Relaxed structures: CoZn3O4

In CoZn3O4, one Zn atom in 12 (site 3 of 3) was replaced by B, Mg or Al. All runs used one cell of 32 atoms, in which the atoms and the lattice relaxed.

CoZn3O4 (Pm), spin-polarized, relaxed in PBEsol:
{"group": "Pm", "cell": {"a": 5.212, "b": 3.206, "c": 5.589, "beta": 90.0}, "sites": [["Co", "1a", 0.0029, 0, 0.8307], ["O", "1a", 0.1191, 0, 0.1643], ["O", "1a", 0.6247, 0, 0.8346], ["O", "1b", 0.1184, 0.5, 0.6688], ["O", "1b", 0.6186, 0.5, 0.3352], ["Zn", "1a", 0.4983, 0, 0.1658], ["Zn", "1b", 0.5003, 0.5, 0.6683], ["Zn", "1b", 0.9965, 0.5, 0.3324]]}

B substituting for Zn (site 3 of 3) in CoZn3O4 (Pm), 1 in 12, spin-polarized, relaxed in PBEsol:
32
Lattice="0 6.3007 0 5.1415 0 -5.5426 -5.1334 0 -5.535" pbc="T T T"
Co -0.036 0.071 -10.098
Co -0.036 3.079 -10.098
O -0.616 4.725 -9.268
O -0.443 1.575 -8.802
O -3.192 1.575 -7.395
B 0.048 1.575 -7.377
O 1.561 1.575 -7.381
Zn 0.015 4.725 -7.424
O 1.956 4.726 -7.421
O -3.097 4.726 -7.345
O -0.447 0.33 -6.67
O -0.447 2.821 -6.67
Zn 2.515 0.028 -6.468
Zn 2.515 3.122 -6.468
Zn -2.461 0.046 -6.45
Zn -2.461 3.105 -6.45
Co -0.024 0.067 -4.672
Co -0.024 3.083 -4.672
O -3.207 0.003 -4.646
O 1.94 0.042 -4.612
O -3.208 3.147 -4.646
O 1.94 3.109 -4.612
O -0.529 4.725 -3.762
O -0.708 1.575 -3.689
Zn -2.516 4.726 -3.727
Zn 2.536 4.726 -3.701
Zn -2.68 1.575 -3.639
Zn 2.679 1.575 -3.65
Zn 0.009 1.575 -1.848
Zn 0.042 4.725 -1.821
O -0.666 0.014 -0.878
O -0.666 3.136 -0.878

Mg substituting for Zn (site 3 of 3) in CoZn3O4 (Pm), 1 in 12, spin-polarized, relaxed in PBEsol:
32
Lattice="0 6.4207 0 5.2033 0 -5.5903 -5.2078 0 -5.5945" pbc="T T T"
Co -0.025 0 -10.245
Co -0.025 3.21 -10.245
O -0.618 1.605 -9.337
O -0.614 4.816 -9.332
O -3.204 1.605 -7.467
Mg 0.002 1.605 -7.453
O 1.971 1.605 -7.466
O -3.224 4.816 -7.47
O 1.981 4.816 -7.461
Zn 0.007 4.816 -7.438
O -0.623 0 -6.51
Zn 2.611 0.006 -6.523
Zn -2.596 3.219 -6.513
O -0.623 3.21 -6.51
Zn 2.611 3.205 -6.523
Zn -2.596 6.412 -6.513
O -3.254 0.002 -4.663
O -3.254 3.209 -4.663
O 1.953 3.212 -4.668
O 1.953 6.419 -4.668
Co -0.021 3.216 -4.644
Co -0.021 6.415 -4.644
Zn -2.6 1.605 -3.731
O -0.61 1.605 -3.74
Zn 2.602 1.605 -3.747
Zn -2.615 4.816 -3.734
O -0.623 4.816 -3.739
Zn 2.602 4.815 -3.739
Zn 0.032 1.605 -1.862
Zn 0.015 4.816 -1.861
O -0.617 0.003 -0.926
O -0.617 3.208 -0.926

Al substituting for Zn (site 3 of 3) in CoZn3O4 (Pm), 1 in 12, spin-polarized, relaxed in PBEsol:
32
Lattice="0 6.3956 0 5.2116 0 -5.5833 -5.2138 0 -5.5854" pbc="T T T"
Co -0.019 3.202 -10.226
Co -0.019 6.391 -10.226
O -0.632 4.797 -9.324
O -0.56 1.599 -9.146
O -3.216 1.599 -7.455
Zn 0.016 4.797 -7.462
O 1.976 4.797 -7.462
Al 0.009 1.599 -7.437
O 1.807 1.599 -7.448
O -3.209 4.797 -7.442
O -0.569 0.118 -6.593
O -0.569 3.08 -6.593
Zn -2.599 0.004 -6.5
Zn -2.599 3.194 -6.5
Zn 2.611 3.202 -6.512
Zn 2.611 6.392 -6.512
O -3.257 0.001 -4.66
O 1.967 0.014 -4.664
O -3.257 3.197 -4.66
O 1.966 3.184 -4.664
Co -0.002 0.025 -4.628
Co -0.002 3.173 -4.628
O -0.598 4.797 -3.769
Zn -2.629 1.599 -3.727
O -0.654 1.599 -3.719
Zn 2.628 1.599 -3.723
Zn -2.59 4.797 -3.738
Zn 2.594 4.797 -3.731
Zn 0.033 1.599 -1.857
Zn 0.02 4.797 -1.863
O -0.639 0.009 -0.917
O -0.639 3.189 -0.917
